Tetragonal AgAlSi2N4 from first principles

This crystal was built from LiAlSi2N4 (I-4; itself made from MgSiAs2 by substitution) by replacing Li by Ag.

The geometry is from PBE (VASP, 520 eV cutoff) under symmetry constraints. Single-point runs followed with the hybrid HSE06@PBE (GPAW). Values from the machine-learned potential PET-OMAD-S+D3(BJ) follow a separate relaxation.

Computing times, on virtual CPUs of a shared server
Method | k-points | One run
PBE (VASP) | 8×8×8 | not given
r2SCAN (GPAW) | 8×8×8 | 11 min on 6 CPUs
HSE06@PBE (GPAW) | 5×5×5 | 9.9 min on 4 CPUs
PET-OMAD-S+D3(BJ) | n/a | under 1 s on 1 CPU
One run is the wall time to compute the 8-atom cell from scratch, at fixed geometry with those k-points, plus any analysis of its bands, orbitals and charges, which differs between methods.

In PBE, the valence edge lies off the points of symmetry and was only roughly located, which at times puts the hole mass 10% or more off.

The crystal is tetragonal (I-4). Its primitive cell in JSON:
{"lattice_angstrom": [[-2.2537, 2.2537, 4.2257], [2.2537, -2.2537, 4.2257], [2.2537, 2.2537, -4.2257]], "species": ["Ag", "N", "N", "N", "N", "Al", "Si", "Si"], "fractional": [[0.5, 0.5, 0.0], [0.9164, 0.3282, 0.9675], [0.0511, 0.0836, 0.4118], [0.6718, 0.6393, 0.5882], [0.3607, 0.9489, 0.0325], [0.25, 0.75, 0.5], [0.75, 0.25, 0.5], [0.0, 0.0, 0.0]]}

Property | Method and value
Band gap (eV) | PBE gives 1.70, HSE06@PBE gives 3.04
Formation energy (eV/atom) | PBE gives −0.749, PET-OMAD-S+D3(BJ) gives −0.968
Volume per atom (Å³) | PBE gives 10.73, PET-OMAD-S+D3(BJ) gives 10.34
Bulk modulus (GPa) | PET-OMAD-S+D3(BJ) gives 221
Harmonic-mean electron mass (m_e) | PBE gives 0.330
Harmonic-mean hole mass (m_e) | PBE gives 1.05

In PBE the gap is indirect; the valence edge is mainly N p and Ag d; the conduction edge is mainly N s.

At 0 K, PET-OMAD-S+D3(BJ) finds no imaginary vibration in a supercell of 64 atoms.